Relaxed structures: ZnGeN2

Films of ZnGeN2 were cut with (010) or (100) faces. Each has the bulk's composition, and bare surfaces. The in-plane lattice was held at the bulk's, and all atoms relaxed.

The (010) surface of ZnGeN2 (Pna21), 9.6 Å film, relaxed in PBEsol (VASP):
24
Lattice="5.189 0 0 0 5.4472 0 0 0 21.1917" pbc="T T F"
N 3.178 2.29 6.409
N 0.765 0.418 6.7
Zn 5.047 2.165 6.737
Ge 2.52 0.718 6.852
Zn 2.605 3.212 8.111
N 3.351 5.066 8.081
Ge 0.031 5.028 8.166
N 0.588 3.26 8.277
N 0.581 0.53 9.705
Zn 2.613 0.457 9.822
Ge 0.016 2.31 9.802
N 3.337 2.362 9.87
N 0.742 3.085 11.322
Ge 2.611 3.137 11.39
Zn 0.018 4.99 11.369
N 3.175 4.917 11.486
N 3.183 2.188 12.915
Ge 2.626 0.419 13.025
N 0.757 0.381 13.111
Zn 0.011 2.235 13.08
Ge 5.115 4.729 14.34
Zn 2.453 3.282 14.454
N 3.359 5.029 14.492
N 0.583 3.157 14.783
